Relaxed structures: Zr2NiAl8

In Zr2NiAl8, every Zr atom was replaced by Sc, Ti or Nb. Each began in the structure of Zr2NiAl8, and the atoms and the lattice relaxed within its symmetry.

Zr2NiAl8 (P4/mmm), relaxed in LDA (GPAW):
{"group": "P4/mmm", "cell": {"a": 4.05, "c": 10.655}, "sites": [["Al", "2e", 0, 0.5, 0.5], ["Al", "2h", 0.5, 0.5, 0.3067], ["Al", "4i", 0, 0.5, 0.1222], ["Ni", "1a", 0, 0, 0], ["Zr", "2g", 0, 0, 0.3139]]}

Zr2NiAl8 (P4/mmm), relaxed in optPBE-vdW (VASP):
{"group": "P4/mmm", "cell": {"a": 4.128, "c": 10.865}, "sites": [["Al", "2e", 0, 0.5, 0.5], ["Al", "2h", 0.5, 0.5, 0.3054], ["Al", "4i", 0, 0.5, 0.1223], ["Ni", "1a", 0, 0, 0], ["Zr", "2g", 0, 0, 0.3148]]}

Zr2NiAl8 (P4/mmm), relaxed in HSEsol (our DFT code):
{"group": "P4/mmm", "cell": {"a": 4.07, "c": 10.723}, "sites": [["Al", "2e", 0, 0.5, 0.5], ["Al", "2h", 0.5, 0.5, 0.306], ["Al", "4i", 0, 0.5, 0.1216], ["Ni", "1a", 0, 0, 0], ["Zr", "2g", 0, 0, 0.3146]]}

Sc2NiAl8 (P4/mmm), relaxed in LDA (GPAW):
{"group": "P4/mmm", "cell": {"a": 4.061, "c": 10.556}, "sites": [["Al", "2e", 0, 0.5, 0.5], ["Al", "2h", 0.5, 0.5, 0.3077], ["Al", "4i", 0, 0.5, 0.1238], ["Ni", "1a", 0, 0, 0], ["Sc", "2g", 0, 0, 0.311]]}

Sc2NiAl8 (P4/mmm), relaxed in optPBE-vdW (VASP):
{"group": "P4/mmm", "cell": {"a": 4.145, "c": 10.764}, "sites": [["Al", "2e", 0, 0.5, 0.5], ["Al", "2h", 0.5, 0.5, 0.3066], ["Al", "4i", 0, 0.5, 0.1238], ["Ni", "1a", 0, 0, 0], ["Sc", "2g", 0, 0, 0.3114]]}

Sc2NiAl8 (P4/mmm), relaxed in HSEsol (our DFT code):
{"group": "P4/mmm", "cell": {"a": 4.09, "c": 10.629}, "sites": [["Al", "2e", 0, 0.5, 0.5], ["Al", "2h", 0.5, 0.5, 0.3069], ["Al", "4i", 0, 0.5, 0.1231], ["Ni", "1a", 0, 0, 0], ["Sc", "2g", 0, 0, 0.3104]]}

Ti2NiAl8 (P4/mmm), relaxed in PBEsol (our DFT code):
{"group": "P4/mmm", "cell": {"a": 4.003, "c": 10.452}, "sites": [["Al", "2e", 0, 0.5, 0.5], ["Al", "2h", 0.5, 0.5, 0.3107], ["Al", "4i", 0, 0.5, 0.1276], ["Ni", "1a", 0, 0, 0], ["Ti", "2g", 0, 0, 0.3161]]}

Ti2NiAl8 (P4/mmm), relaxed in LDA (GPAW):
{"group": "P4/mmm", "cell": {"a": 3.967, "c": 10.364}, "sites": [["Al", "2e", 0, 0.5, 0.5], ["Al", "2h", 0.5, 0.5, 0.3105], ["Al", "4i", 0, 0.5, 0.1276], ["Ni", "1a", 0, 0, 0], ["Ti", "2g", 0, 0, 0.3164]]}

Ti2NiAl8 (P4/mmm), relaxed in optPBE-vdW (VASP):
{"group": "P4/mmm", "cell": {"a": 4.043, "c": 10.564}, "sites": [["Al", "2e", 0, 0.5, 0.5], ["Al", "2h", 0.5, 0.5, 0.3097], ["Al", "4i", 0, 0.5, 0.1279], ["Ni", "1a", 0, 0, 0], ["Ti", "2g", 0, 0, 0.3173]]}

Ti2NiAl8 (P4/mmm), relaxed in r2SCAN+SOC (our DFT code):
{"group": "P4/mmm", "cell": {"a": 4.011, "c": 10.468}, "sites": [["Al", "2e", 0, 0.5, 0.5], ["Al", "2h", 0.5, 0.5, 0.3106], ["Al", "4i", 0, 0.5, 0.1273], ["Ni", "1a", 0, 0, 0], ["Ti", "2g", 0, 0, 0.3159]]}

Ti2NiAl8 (P4/mmm), relaxed in HSEsol (our DFT code):
{"group": "P4/mmm", "cell": {"a": 3.982, "c": 10.426}, "sites": [["Al", "2e", 0, 0.5, 0.5], ["Al", "2h", 0.5, 0.5, 0.3099], ["Al", "4i", 0, 0.5, 0.127], ["Ni", "1a", 0, 0, 0], ["Ti", "2g", 0, 0, 0.3168]]}

Ti2NiAl8 (P4/mmm), relaxed in HSE06 (our DFT code):
{"group": "P4/mmm", "cell": {"a": 4.006, "c": 10.489}, "sites": [["Al", "2e", 0, 0.5, 0.5], ["Al", "2h", 0.5, 0.5, 0.3097], ["Al", "4i", 0, 0.5, 0.1271], ["Ni", "1a", 0, 0, 0], ["Ti", "2g", 0, 0, 0.317]]}

Nb2NiAl8 (P4/mmm), relaxed in PBEsol (our DFT code):
{"group": "P4/mmm", "cell": {"a": 4.009, "c": 10.521}, "sites": [["Al", "2e", 0, 0.5, 0.5], ["Al", "2h", 0.5, 0.5, 0.3095], ["Al", "4i", 0, 0.5, 0.1263], ["Nb", "2g", 0, 0, 0.3194], ["Ni", "1a", 0, 0, 0]]}

Nb2NiAl8 (P4/mmm), relaxed in LDA (GPAW):
{"group": "P4/mmm", "cell": {"a": 3.976, "c": 10.445}, "sites": [["Al", "2e", 0, 0.5, 0.5], ["Al", "2h", 0.5, 0.5, 0.3091], ["Al", "4i", 0, 0.5, 0.1262], ["Nb", "2g", 0, 0, 0.3195], ["Ni", "1a", 0, 0, 0]]}

Nb2NiAl8 (P4/mmm), relaxed in optPBE-vdW (VASP):
{"group": "P4/mmm", "cell": {"a": 4.047, "c": 10.64}, "sites": [["Al", "2e", 0, 0.5, 0.5], ["Al", "2h", 0.5, 0.5, 0.3077], ["Al", "4i", 0, 0.5, 0.1265], ["Nb", "2g", 0, 0, 0.3207], ["Ni", "1a", 0, 0, 0]]}

Nb2NiAl8 (P4/mmm), relaxed in r2SCAN+SOC (our DFT code):
{"group": "P4/mmm", "cell": {"a": 4.016, "c": 10.544}, "sites": [["Al", "2e", 0, 0.5, 0.5], ["Al", "2h", 0.5, 0.5, 0.3093], ["Al", "4i", 0, 0.5, 0.1259], ["Nb", "2g", 0, 0, 0.319], ["Ni", "1a", 0, 0, 0]]}

Nb2NiAl8 (P4/mmm), relaxed in HSEsol (our DFT code):
{"group": "P4/mmm", "cell": {"a": 3.99, "c": 10.492}, "sites": [["Al", "2e", 0, 0.5, 0.5], ["Al", "2h", 0.5, 0.5, 0.3076], ["Al", "4i", 0, 0.5, 0.1257], ["Nb", "2g", 0, 0, 0.3204], ["Ni", "1a", 0, 0, 0]]}

Nb2NiAl8 (P4/mmm), relaxed in HSE06 (our DFT code):
{"group": "P4/mmm", "cell": {"a": 4.011, "c": 10.554}, "sites": [["Al", "2e", 0, 0.5, 0.5], ["Al", "2h", 0.5, 0.5, 0.3073], ["Al", "4i", 0, 0.5, 0.1258], ["Nb", "2g", 0, 0, 0.3208], ["Ni", "1a", 0, 0, 0]]}

Ti2NiAl8 (P4/mmm), held on the lattice of Zr2NiAl8, relaxed in r2SCAN (our DFT code):
{"group": "P4/mmm", "cell": {"a": 4.096, "c": 10.775}, "sites": [["Al", "2e", 0, 0.5, 0.5], ["Al", "2h", 0.5, 0.5, 0.3092], ["Al", "4i", 0, 0.5, 0.1264], ["Ni", "1a", 0, 0, 0], ["Ti", "2g", 0, 0, 0.3169]]}

Ti2NiAl8 (P4/mmm), held on the lattice of Zr2NiAl8, relaxed in PBEsol (our DFT code):
{"group": "P4/mmm", "cell": {"a": 4.084, "c": 10.742}, "sites": [["Al", "2e", 0, 0.5, 0.5], ["Al", "2h", 0.5, 0.5, 0.3097], ["Al", "4i", 0, 0.5, 0.1268], ["Ni", "1a", 0, 0, 0], ["Ti", "2g", 0, 0, 0.3168]]}

Ti2NiAl8 (P4/mmm), held on the lattice of Zr2NiAl8, relaxed in LDA (GPAW):
{"group": "P4/mmm", "cell": {"a": 4.05, "c": 10.655}, "sites": [["Al", "2e", 0, 0.5, 0.5], ["Al", "2h", 0.5, 0.5, 0.3094], ["Al", "4i", 0, 0.5, 0.1267], ["Ni", "1a", 0, 0, 0], ["Ti", "2g", 0, 0, 0.3171]]}

Ti2NiAl8 (P4/mmm), held on the lattice of Zr2NiAl8, relaxed in optPBE-vdW (VASP):
{"group": "P4/mmm", "cell": {"a": 4.128, "c": 10.865}, "sites": [["Al", "2e", 0, 0.5, 0.5], ["Al", "2h", 0.5, 0.5, 0.3083], ["Al", "4i", 0, 0.5, 0.1272], ["Ni", "1a", 0, 0, 0], ["Ti", "2g", 0, 0, 0.3185]]}

Ti2NiAl8 (P4/mmm), held on the lattice of Zr2NiAl8, relaxed in r2SCAN+SOC (our DFT code):
{"group": "P4/mmm", "cell": {"a": 4.096, "c": 10.777}, "sites": [["Al", "2e", 0, 0.5, 0.5], ["Al", "2h", 0.5, 0.5, 0.3094], ["Al", "4i", 0, 0.5, 0.1264], ["Ni", "1a", 0, 0, 0], ["Ti", "2g", 0, 0, 0.3167]]}

Ti2NiAl8 (P4/mmm), held on the lattice of Zr2NiAl8, relaxed in HSEsol (our DFT code):
{"group": "P4/mmm", "cell": {"a": 4.07, "c": 10.722}, "sites": [["Al", "2e", 0, 0.5, 0.5], ["Al", "2h", 0.5, 0.5, 0.3088], ["Al", "4i", 0, 0.5, 0.1263], ["Ni", "1a", 0, 0, 0], ["Ti", "2g", 0, 0, 0.318]]}

Ti2NiAl8 (P4/mmm), held on the lattice of Zr2NiAl8, relaxed in HSE06 (our DFT code):
{"group": "P4/mmm", "cell": {"a": 4.093, "c": 10.787}, "sites": [["Al", "2e", 0, 0.5, 0.5], ["Al", "2h", 0.5, 0.5, 0.3086], ["Al", "4i", 0, 0.5, 0.1264], ["Ni", "1a", 0, 0, 0], ["Ti", "2g", 0, 0, 0.3183]]}
